Tetragonal Lu3LiAl2 from first principles

Lu3LiAl2 was modelled from Sc3CuAl2 (P4/mmm) by replacing Cu by Li, then replacing Sc by Lu.

Method
Structure relaxed by r2SCAN in a DFT program. Relaxed separately: the hybrid HSE06, PBEsol and the machine-learned potential PET-MAD-S 1.6.

Computing times, on virtual CPUs of a shared AMD EPYC server
Method | k-points | One run
r2SCAN | 12×12×4 | 74 s on 1 CPU
PBEsol | 12×12×4 | 41 s on 1 CPU
HSE06 | 11×11×4 | 47 s on 8 CPUs
PET-MAD-S 1.6 | n/a | under 1 s on 1 CPU
One run is the wall time to compute the 6-atom cell from scratch, at fixed geometry with those k-points, plus any analysis of its bands, orbitals and charges, which differs between methods.

HSE06 tends to make a metal's bands too wide and its moments too large, so a GGA is often nearer to measurement. The density of states is a broadened average over interpolated bands, and can be 20% or more from the value at the Fermi level itself.

Structure
The crystal is tetragonal (P4/mmm). Its primitive cell in fractional coordinates:
a, b, c = 3.475, 3.475, 10.989 Å; α, β, γ = 90°, 90°, 90°
Al 0.5 0.5 0.1631
Al 0.5 0.5 0.8369
Lu 0 0 0
Lu 0 0 0.3206
Lu 0 0 0.6794
Li 0.5 0.5 0.5

Stability
At 0 K, r2SCAN finds no imaginary vibration at the zone centre.

Properties
Property | Method and value
Formation energy (eV/atom) | r2SCAN gives −0.268, HSE06 gives −0.282, PBEsol gives −0.235, PET-MAD-S 1.6 gives −0.273
Volume per atom (Å³) | r2SCAN gives 22.12, HSE06 gives 22.61, PBEsol gives 21.55, PET-MAD-S 1.6 gives 22.12
Bulk modulus (GPa) | HSE06 gives 50, PBEsol gives 52, PET-MAD-S 1.6 gives 54
Density of states at E_F (states/eV per atom) | r2SCAN gives 0.47, HSE06 gives 0.37, PBEsol gives 0.47
Shear modulus (GPa) | PBEsol gives 35, PET-MAD-S 1.6 gives 32
Debye temperature from elasticity (K) | PBEsol gives 256, PET-MAD-S 1.6 gives 244
Highest phonon at Γ (cm⁻¹) | r2SCAN gives 320, HSE06 gives 314, PBEsol gives 317, PET-MAD-S 1.6 gives 333

It has no band gap in r2SCAN, and the states at the Fermi level are mainly Lu d. It has none in HSE06 either.